Computed properties of Sr3CaBr8 (I4/mmm)

Sr3CaBr8 was derived from Sr3CaF8 (I4/mmm) by replacing F by Br.

We optimised the atoms and lattice with plane-wave HSE06, keeping the symmetry. For comparison we relaxed it with r2SCAN, the machine-learned potential SevenNet-0 and r2SCAN+D3(BJ)-ATM.

Computing times, on virtual CPUs of a shared Intel Xeon server
Method | k-points | One run
HSE06 | 5×5×5 | 89 s on 8 CPUs
r2SCAN | 5×5×5 | 4.3 min on 1 CPU
r2SCAN+D3(BJ)-ATM | 5×5×5 | 1.7 min on 1 CPU
HSE12s | 3×3×3 | 1.9 min on 2 CPUs
SevenNet-0 | n/a | under 1 s on 1 CPU
One run is the wall time to compute the 12-atom cell from scratch, at fixed geometry with those k-points, plus any analysis of its bands, orbitals and charges, which differs between methods. Semilocal runs correct the energies, forces and stresses of HSE12s for a coarse k-mesh, and a single run's time leaves them out.

The formation energy's elemental references include the Br2 molecule.

data_Sr3CaBr8
_symmetry_space_group_name_H-M 'I4/mmm'
_symmetry_Int_Tables_number 139
_cell_length_a 7.35
_cell_length_b 7.35
_cell_length_c 14.695
_cell_angle_alpha 90
_cell_angle_beta 90
_cell_angle_gamma 90
loop_
_atom_site_label
_atom_site_fract_x
_atom_site_fract_y
_atom_site_fract_z
Br1 0.254 0.254 0.1232
Ca1 0 0 0.5
Sr1 0 0 0
Sr2 0 0.5 0.25

Sr has 8 Br at 3.20 Å; Ca has 8 Br at 3.13 Å.

Property | Method and value
Band gap (eV) | HSE06 gives 5.19, r2SCAN gives 4.70, r2SCAN+D3(BJ)-ATM gives 4.70
Formation energy (eV/atom) | HSE06 gives −2.320, r2SCAN gives −2.482, SevenNet-0 gives −2.222, r2SCAN+D3(BJ)-ATM gives −2.558
Volume per atom (Å³) | HSE06 gives 33.08, r2SCAN gives 32.93, SevenNet-0 gives 33.68, r2SCAN+D3(BJ)-ATM gives 32.41
Bulk modulus (GPa) | SevenNet-0 gives 30
Shear modulus (GPa) | SevenNet-0 gives 9
Debye temperature from elasticity (K) | SevenNet-0 gives 160
Highest TO phonon at Γ (cm⁻¹) | HSE06 gives 151, r2SCAN gives 153, SevenNet-0 gives 136

In HSE06 the gap is direct.

At 0 K, HSE06 finds a vibration that is very soft or unstable, though PBEsol in a DFT program finds no imaginary vibration at the zone centre.